Relaxed structures: Hf2Ru

Films of Hf2Ru with (110) faces were cut to different thicknesses. Each has the bulk's composition, and bare surfaces. The in-plane lattice was held at the bulk's, and all atoms relaxed.

The (110) surface of Hf2Ru (P4/mmm), 4.5 Å film, relaxed in r2SCAN:
12
Lattice="10.6512 0 0 0 4.5748 0 0 0 15.2701" pbc="T T F"
Hf 0 2.287 6.508
Ru 1.623 0 6.64
Ru 9.028 0 6.64
Hf 3.123 2.287 6.556
Hf 7.528 2.287 6.556
Hf 5.326 0 6.694
Ru 1.623 2.287 8.631
Hf 5.326 2.287 8.576
Ru 9.028 2.287 8.631
Hf 3.123 0 8.715
Hf 7.528 0 8.715
Hf 0 0 8.762

The (110) surface of Hf2Ru (P4/mmm), 4.5 Å film, relaxed in PBEsol:
12
Lattice="10.5232 0 0 0 4.5394 0 0 0 15.2701" pbc="T T F"
Hf 0 2.27 6.511
Hf 3.109 2.27 6.543
Hf 7.414 2.27 6.543
Ru 1.614 0 6.652
Hf 5.262 0 6.703
Ru 8.909 0 6.652
Ru 1.614 2.27 8.618
Hf 5.262 2.27 8.567
Ru 8.909 2.27 8.618
Hf 3.109 0 8.728
Hf 7.414 0 8.728
Hf 0 0 8.759

The (110) surface of Hf2Ru (P4/mmm), 6.8 Å film, relaxed in r2SCAN:
18
Lattice="10.6512 0 0 0 4.5748 0 0 0 17.5402" pbc="T T F"
Hf 0 2.287 6.468
Hf 3.127 2.287 6.523
Hf 7.524 2.287 6.523
Ru 1.652 0 6.634
Hf 5.326 0 6.608
Ru 8.999 0 6.634
Hf 0 0 8.77
Hf 3.24 0 8.77
Hf 7.411 0 8.77
Ru 1.62 2.287 8.77
Hf 5.326 2.287 8.77
Ru 9.032 2.287 8.77
Ru 1.652 0 10.907
Hf 5.326 0 10.933
Ru 8.999 0 10.907
Hf 3.127 2.287 11.017
Hf 7.524 2.287 11.017
Hf 0 2.287 11.072

The (110) surface of Hf2Ru (P4/mmm), 6.8 Å film, relaxed in PBEsol:
18
Lattice="10.5232 0 0 0 4.5394 0 0 0 17.5402" pbc="T T F"
Hf 0 2.27 6.476
Hf 3.106 2.27 6.53
Hf 7.418 2.27 6.53
Ru 1.641 0 6.646
Hf 5.262 0 6.613
Ru 8.882 0 6.646
Hf 0 0 8.77
Hf 3.22 0 8.77
Hf 7.303 0 8.77
Ru 1.609 2.27 8.77
Hf 5.262 2.27 8.77
Ru 8.914 2.27 8.77
Ru 1.641 0 10.894
Hf 5.262 0 10.927
Ru 8.882 0 10.894
Hf 3.106 2.27 11.01
Hf 7.418 2.27 11.01
Hf 0 2.27 11.064

The (110) surface of Hf2Ru (P4/mmm), 9.1 Å film, relaxed in r2SCAN:
24
Lattice="10.6512 0 0 0 4.5748 0 0 0 19.8103" pbc="T T F"
Hf 5.326 0 6.512
Hf 0 2.287 6.489
Hf 3.094 2.287 6.475
Hf 7.557 2.287 6.475
Ru 1.631 0 6.651
Ru 9.02 0 6.651
Hf 5.326 2.287 8.501
Hf 3.276 0 8.707
Hf 7.375 0 8.707
Hf 0 0 8.761
Ru 1.645 2.287 8.763
Ru 9.006 2.287 8.763
Ru 1.645 0 11.048
Ru 9.006 0 11.048
Hf 0 2.287 11.049
Hf 3.276 2.287 11.103
Hf 7.375 2.287 11.103
Hf 5.326 0 11.31
Ru 1.631 2.287 13.16
Ru 9.02 2.287 13.16
Hf 0 0 13.321
Hf 3.094 0 13.335
Hf 7.557 0 13.335
Hf 5.326 2.287 13.298

The (110) surface of Hf2Ru (P4/mmm), 9.1 Å film, relaxed in PBEsol:
24
Lattice="10.5232 0 0 0 4.5394 0 0 0 19.8103" pbc="T T F"
Hf 5.262 0 6.539
Hf 0 2.27 6.505
Hf 3.076 2.27 6.486
Hf 7.447 2.27 6.486
Ru 1.623 0 6.671
Ru 8.9 0 6.671
Hf 5.262 2.27 8.519
Hf 3.251 0 8.726
Hf 7.272 0 8.726
Hf 0 0 8.769
Ru 1.634 2.27 8.766
Ru 8.889 2.27 8.766
Ru 1.634 0 11.045
Ru 8.889 0 11.045
Hf 0 2.27 11.041
Hf 3.251 2.27 11.084
Hf 7.272 2.27 11.084
Hf 5.262 0 11.291
Ru 1.623 2.27 13.139
Ru 8.9 2.27 13.139
Hf 0 0 13.305
Hf 3.076 0 13.324
Hf 7.447 0 13.324
Hf 5.262 2.27 13.271
